Relaxed structures: LiHfZr2

In LiHfZr2 at 6 GPa, every Hf atom was replaced by Sc or Ti. Each began in the structure of LiHfZr2, and the atoms and the lattice relaxed at 6 GPa within its symmetry.

LiScZr2 (Pmm2), at 6 GPa, relaxed in PBEsol (Quantum ESPRESSO):
{"group": "Pmm2", "cell": {"a": 3.049, "b": 5.189, "c": 4.945}, "sites": [["Li", "1d", 0.5, 0.5, 0.1344], ["Sc", "1b", 0, 0.5, 0.6268], ["Zr", "1a", 0, 0, 0.0385], ["Zr", "1c", 0.5, 0, 0.5336]]}

LiTiZr2 (Pmm2), at 6 GPa, relaxed in PBEsol (Quantum ESPRESSO):
{"group": "Pmm2", "cell": {"a": 2.836, "b": 4.753, "c": 5.429}, "sites": [["Li", "1d", 0.5, 0.5, 0.1864], ["Ti", "1b", 0, 0.5, 0.6689], ["Zr", "1a", 0, 0, 0.9819], ["Zr", "1c", 0.5, 0, 0.4961]]}
